Relaxed structures: KLi2LaI6

In KLi2LaI6, every I atom was replaced by Cl or Br. Each began in the structure of KLi2LaI6, and the atoms and the lattice relaxed within its symmetry.

KLi2LaI6 (R3), relaxed in HSE06 (VASP):
{"group": "R3", "cell": {"a": 7.975, "c": 21.575}, "sites": [["I", "9b", 0.0054, 0.5972, 0.0613], ["I", "9b", 0.0246, 0.3347, 0.8909], ["K", "3a", 0, 0, 0.0072], ["La", "3a", 0, 0, 0.4919], ["Li", "3a", 0, 0, 0.2994], ["Li", "3a", 0, 0, 0.8034]]}

KLi2LaI6 (R3), relaxed in r2SCAN (VASP):
{"group": "R3", "cell": {"a": 7.962, "c": 21.52}, "sites": [["I", "9b", 0.0013, 0.3586, 0.442], ["I", "9b", 0.0705, 0.7339, 0.2723], ["K", "3a", 0, 0, 0.994], ["La", "3a", 0, 0, 0.5088], ["Li", "3a", 0, 0, 0.1949], ["Li", "3a", 0, 0, 0.701]]}

KLi2LaCl6 (R3), unstable to distortion according to a learned potential, relaxed in PBEsol (VASP):
{"group": "R3", "cell": {"a": 6.864, "c": 17.837}, "sites": [["Cl", "9b", 0.0007, 0.3808, 0.5546], ["Cl", "9b", 0.0087, 0.5762, 0.0583], ["K", "3a", 0, 0, 0.0223], ["La", "3a", 0, 0, 0.5009], ["Li", "3a", 0, 0, 0.2959], ["Li", "3a", 0, 0, 0.8006]]}

KLi2LaCl6 (R3), unstable to distortion according to a learned potential, relaxed in r2SCAN (VASP):
{"group": "R3", "cell": {"a": 6.924, "c": 17.943}, "sites": [["Cl", "9b", 0.0005, 0.3814, 0.4451], ["Cl", "9b", 0.0975, 0.7559, 0.2747], ["K", "3a", 0, 0, 0.9781], ["La", "3a", 0, 0, 0.4982], ["Li", "3a", 0, 0, 0.2018], ["Li", "3a", 0, 0, 0.7039]]}

KLi2LaBr6 (R3), relaxed in PBEsol (VASP):
{"group": "R3", "cell": {"a": 7.261, "c": 19.201}, "sites": [["Br", "9b", 0.0012, 0.3727, 0.5558], ["Br", "9b", 0.0054, 0.5819, 0.0586], ["K", "3a", 0, 0, 0.017], ["La", "3a", 0, 0, 0.4962], ["Li", "3a", 0, 0, 0.298], ["Li", "3a", 0, 0, 0.8042]]}

KLi2LaBr6 (R3), relaxed in r2SCAN (VASP):
{"group": "R3", "cell": {"a": 7.347, "c": 19.499}, "sites": [["Br", "9b", 0.0002, 0.3694, 0.4431], ["Br", "9b", 0.0854, 0.7462, 0.2735], ["K", "3a", 0, 0, 0.9859], ["La", "3a", 0, 0, 0.5036], ["Li", "3a", 0, 0, 0.1994], ["Li", "3a", 0, 0, 0.7028]]}
